TlGaZr2O6 (Amm2)

The starting structure is that of PbZrO3 (Amm2), with Pb replaced by equal parts of Tl and Ga in one ordered arrangement.

We optimised the atoms and lattice with plane-wave PBEsol in VASP, keeping the symmetry. We then ran the hybrid HSE06@PBE (GPAW) and r2SCAN (VASP) on the result. For comparison we relaxed it with the machine-learned potential SevenNet-0.

Computing times, on virtual CPUs of a shared server
Method | k-points | One run
PBEsol (VASP) | 4×7×7 | not given
r2SCAN (VASP) | 4×7×7 | not given
HSE06@PBE (GPAW) | 2×4×4 | 4.6 min on 4 CPUs
SevenNet-0 | n/a | under 1 s on 1 CPU
One run is the wall time to compute the 10-atom cell from scratch, at fixed geometry with those k-points, plus any analysis of its bands, orbitals and charges, which differs between methods.

A machine-learned potential finds that this structure, once disturbed, distorts and gains at least 123 meV per atom. Spin-orbit coupling is left out of the properties listed below, though the crystal holds Tl.

The crystal is orthorhombic (Amm2). Its primitive cell in extended XYZ format, in Å:
10
Lattice="7.9856 0 0 0 2.8687 3.1115 0 -2.8687 3.1115" pbc="T T T"
O 1.601 -1.61 1.974
O 1.601 1.61 1.974
O 0 0 3.417
O 6.384 -1.61 1.974
O 6.384 1.61 1.974
O 3.993 0 3.49
Ga 0 0 5.27
Zr 1.962 0 3.131
Zr 6.024 0 3.131
Tl 3.993 0 6.111

Zr has 6 O at 1.98 to 2.35 Å; Tl has 7 O at 2.62 to 2.91 Å; Ga has 5 O at 1.85 to 2.05 Å.

At 0 K, SevenNet-0 finds it unstable, with imaginary vibration at the zone centre (down to 42i cm⁻¹).

Property | Method and value
Band gap (eV) | PBEsol gives 1.76, HSE06@PBE gives 2.75, r2SCAN gives 2.19
Formation energy (eV/atom) | PBEsol gives −2.415, SevenNet-0 gives −2.324
Volume per atom (Å³) | PBEsol gives 14.26, SevenNet-0 gives 15.02
Harmonic-mean electron mass (m_e) | PBEsol gives 0.426
Harmonic-mean hole mass (m_e) | PBEsol gives 0.98

In PBEsol the gap is indirect; the valence edge is mainly O p and Tl s.